Relaxed structures: ZrTaGe2

In ZrTaGe2, every Ta atom was replaced by Ni, Nb, Hf or W. Each began in the structure of ZrTaGe2, and the atoms and the lattice relaxed within its symmetry.

ZrWGe2 (Immm), held on the lattice of ZrTaGe2, relaxed in PBE (VASP):
{"group": "Immm", "cell": {"a": 3.81, "b": 4.959, "c": 7.693}, "sites": [["Ge", "4j", 0, 0.5, 0.2416], ["W", "2c", 0, 0, 0.5], ["Zr", "2a", 0, 0, 0]]}
